Sn5Ge3O8 (P4mm)

Sn5Ge3O8 was derived from Sn5Ge3O8 (Cm; itself made from SnO by substitution) by rearranging the Ge and Sn atoms into a pattern of space group P4mm.

Method
The geometry is from rVV10 (our DFT code, 420 eV cutoff) under symmetry constraints. Single-point runs followed with the hybrid HSE06@PBE (GPAW) and mBJ (VASP).

Computing times, on virtual CPUs of a shared Intel Xeon (Granite Rapids) server
Method | k-points | One run
rVV10 (our DFT code) | 7×7×1 | 83 s on 1 CPU
mBJ (VASP) | 7×7×1 | not given
HSE06@PBE (GPAW) | 4×4×1 | not given
One run is the wall time to compute the 16-atom cell from scratch, at fixed geometry with those k-points, plus any analysis of its bands, orbitals and charges, which differs between methods.

The geometry comes from the rVV10 functional, which tends to make lattice constants too large, by up to about 3%.

Structure
data_Sn5Ge3O8
_symmetry_space_group_name_H-M 'P4mm'
_symmetry_Int_Tables_number 99
_cell_length_a 3.804
_cell_length_b 3.804
_cell_length_c 19.137
_cell_angle_alpha 90
_cell_angle_beta 90
_cell_angle_gamma 90
loop_
_atom_site_label
_atom_site_fract_x
_atom_site_fract_y
_atom_site_fract_z
O1 0 0.5 0.1268
O2 0 0.5 0.3721
O3 0 0.5 0.6175
O4 0 0.5 0.8809
Ge1 0 0 0.3204
Sn1 0.5 0.5 0.9438
Ge2 0 0 0.5659
Sn2 0.5 0.5 0.435
Ge3 0 0 0.0751
Sn3 0.5 0.5 0.1896
Sn4 0.5 0.5 0.6801
Sn5 0 0 0.8188

Sn has 4 O at 2.24 to 2.25 Å; Ge has 4 O at 2.14 Å.

Stability
At 0 K, rVV10 finds it unstable, with imaginary vibration at the zone centre (down to 51i cm⁻¹).

Properties
Property | Method and value
Band gap (eV) | rVV10 gives 0.74, HSE06@PBE gives 1.30, mBJ gives 1.04
Formation energy (eV/atom) | rVV10 gives −1.346
Volume per atom (Å³) | rVV10 gives 17.30
Harmonic-mean electron mass (m_e) | rVV10 gives 0.304, mBJ gives 0.334
Harmonic-mean hole mass (m_e) | rVV10 gives 2.69
Highest TO phonon at Γ (cm⁻¹) | rVV10 gives 505

In rVV10 the gap is indirect; the valence edge is mainly O p and Sn s; the conduction edge is mainly Sn p and Ge p.